Relaxed structures: AsNbO4

A uniaxial stress strained AsNbO4 along [001]. Positive strain is tensile. Indices refer to the conventional cell of the ordered crystal (Pna21). The atoms and the rest of the lattice relaxed, so that the only stress is the imposed one.

AsNbO4 (Pna21), relaxed in PBEsol (Quantum ESPRESSO):
{"group": "Pna2_1", "cell": {"a": 5.44, "b": 4.899, "c": 11.815}, "sites": [["As", "4a", 0.0658, 0.5827, 0.2577], ["Nb", "4a", 0.1096, 0.9802, 0.0045], ["O", "4a", 0.0762, 0.304, 0.4382], ["O", "4a", 0.1388, 0.167, 0.8358], ["O", "4a", 0.1445, 0.7844, 0.538], ["O", "4a", 0.1689, 0.8351, 0.1537]]}

AsNbO4 (Pna21), +0.8% uniaxial strain along [001], relaxed in PBEsol (Quantum ESPRESSO):
{"group": "Pna2_1", "cell": {"a": 5.438, "b": 4.89, "c": 11.91}, "sites": [["As", "4a", 0.0661, 0.5836, 0.2579], ["Nb", "4a", 0.1119, 0.9794, 0.005], ["O", "4a", 0.075, 0.3036, 0.4387], ["O", "4a", 0.1392, 0.1669, 0.8357], ["O", "4a", 0.1426, 0.7839, 0.5372], ["O", "4a", 0.1677, 0.8347, 0.1535]]}

AsNbO4 (Pna21), +1.6% uniaxial strain along [001], relaxed in PBEsol (Quantum ESPRESSO):
{"group": "Pna2_1", "cell": {"a": 5.435, "b": 4.881, "c": 12.005}, "sites": [["As", "4a", 0.0665, 0.5844, 0.2581], ["Nb", "4a", 0.1139, 0.9786, 0.0055], ["O", "4a", 0.0743, 0.3034, 0.4392], ["O", "4a", 0.1394, 0.1671, 0.8355], ["O", "4a", 0.1414, 0.7835, 0.5364], ["O", "4a", 0.1664, 0.8344, 0.1533]]}

AsNbO4 (Pna21), +2.4% uniaxial strain along [001], relaxed in PBEsol (Quantum ESPRESSO):
{"group": "Pna2_1", "cell": {"a": 5.432, "b": 4.873, "c": 12.099}, "sites": [["As", "4a", 0.0671, 0.5851, 0.2583], ["Nb", "4a", 0.1155, 0.9778, 0.0061], ["O", "4a", 0.0736, 0.3033, 0.4397], ["O", "4a", 0.1395, 0.1672, 0.8352], ["O", "4a", 0.1406, 0.7834, 0.5356], ["O", "4a", 0.1652, 0.8342, 0.153]]}

AsNbO4 (Pna21), +2.4% uniaxial strain along [001], other dimensions held, relaxed in PBEsol (Quantum ESPRESSO):
{"group": "Pna2_1", "cell": {"a": 5.44, "b": 4.9, "c": 12.099}, "sites": [["As", "4a", 0.0661, 0.5873, 0.2579], ["Nb", "4a", 0.1156, 0.9786, 0.0058], ["O", "4a", 0.0744, 0.3006, 0.4405], ["O", "4a", 0.1379, 0.7811, 0.5354], ["O", "4a", 0.1408, 0.1672, 0.8352], ["O", "4a", 0.1644, 0.8353, 0.1532]]}
